RbPb2I5 (I4/mcm)

The starting structure is that of RbPb2Br5 (I4/mcm), with Br replaced by I.

The geometry is from PBEsol (Quantum ESPRESSO, 40 Ry cutoff) under symmetry constraints. Single-point runs followed with the hybrid HSE06 (VASP). Values from the machine-learned potential PET-MAD-S 1.6 follow a separate relaxation.

Computing times, on virtual CPUs of a shared server
Method | k-points | One run
PBEsol (Quantum ESPRESSO) | 4×4×4 | 3.9 min on 8 CPUs
r2SCAN+D3(BJ) (VASP) | 4×4×4 | not given
HSE06 (VASP) | 2×2×2 | not given
PET-MAD-S 1.6 | n/a | under 1 s on 1 CPU
One run is the wall time to compute the 16-atom cell from scratch, at fixed geometry with those k-points, plus any analysis of its bands, orbitals and charges, which differs between methods.

The HSE06 k-mesh misses a band edge, which was reached by a step of 0.08 eV along the PBEsol bands. Spin-orbit coupling is left out of the properties listed below, though the crystal holds I and Pb. The formation energy's elemental references include the I2 molecule.

The crystal is tetragonal, I4/mcm (No. 140), with a = 8.859 Å, c = 15.448 Å. Its sites are Rb 4a (0, 0, 1/4); I 16l (0.347, 0.153, 0.1363), 4c (0, 0, 0); Pb 8h (0.161, 0.339, 0). Pb has 8 I at 3.14 to 3.49 Å.

Property | Method and value
Band gap (eV) | PBEsol gives 1.88, HSE06 gives 2.67
Formation energy (eV/atom) | PBEsol gives −1.039, PET-MAD-S 1.6 gives −1.149
Volume per atom (Å³) | PBEsol gives 37.89, PET-MAD-S 1.6 gives 40.54
Bulk modulus (GPa) | PET-MAD-S 1.6 gives 13
Shear modulus (GPa) | PET-MAD-S 1.6 gives 8

In PBEsol the gap is direct; the valence edge is mainly I p; the conduction edge is mainly Pb p.

At 0 K, local-orbital PBE+D3(BJ) in the program CP2K finds no imaginary vibration at the zone centre, though PET-MAD-S 1.6 finds a vibration that is very soft or unstable.